Relaxed structures: VRu3

In VRu3, every Ru atom was replaced by Al, Pd or Pt. Each began in the structure of VRu3, and the atoms and the lattice relaxed within its symmetry.

VRu3 (I4/mmm), relaxed in optPBE-vdW (VASP):
{"group": "I4/mmm", "cell": {"a": 3.794, "c": 7.692}, "sites": [["Ru", "2b", 0, 0, 0.5], ["Ru", "4d", 0, 0.5, 0.25], ["V", "2a", 0, 0, 0]]}

VAl3 (I4/mmm), relaxed in optPBE-vdW (VASP):
{"group": "I4/mmm", "cell": {"a": 3.774, "c": 8.332}, "sites": [["Al", "2b", 0, 0, 0.5], ["Al", "4d", 0, 0.5, 0.25], ["V", "2a", 0, 0, 0]]}

VPd3 (I4/mmm), spin-polarized, not the ground state, relaxed in optPBE-vdW (VASP):
{"group": "I4/mmm", "cell": {"a": 3.884, "c": 7.85}, "sites": [["Pd", "2b", 0, 0, 0.5], ["Pd", "4d", 0, 0.5, 0.25], ["V", "2a", 0, 0, 0]]}

VPt3 (I4/mmm), spin-polarized, relaxed in optPBE-vdW (VASP):
{"group": "I4/mmm", "cell": {"a": 3.901, "c": 7.965}, "sites": [["Pt", "2b", 0, 0, 0.5], ["Pt", "4d", 0, 0.5, 0.25], ["V", "2a", 0, 0, 0]]}

VPt3 (I4/mmm), held on the lattice of VRu3, relaxed in r2SCAN (VASP):
{"group": "I4/mmm", "cell": {"a": 3.762, "c": 7.642}, "sites": [["Pt", "2b", 0, 0, 0.5], ["Pt", "4d", 0, 0.5, 0.25], ["V", "2a", 0, 0, 0]]}

VPt3 (I4/mmm), held on the lattice of VRu3, relaxed in PBEsol (Quantum ESPRESSO):
{"group": "I4/mmm", "cell": {"a": 3.741, "c": 7.58}, "sites": [["Pt", "2b", 0, 0, 0.5], ["Pt", "4d", 0, 0.5, 0.25], ["V", "2a", 0, 0, 0]]}

VPt3 (I4/mmm), held on the lattice of VRu3, relaxed in optPBE-vdW (VASP):
{"group": "I4/mmm", "cell": {"a": 3.794, "c": 7.692}, "sites": [["Pt", "2b", 0, 0, 0.5], ["Pt", "4d", 0, 0.5, 0.25], ["V", "2a", 0, 0, 0]]}
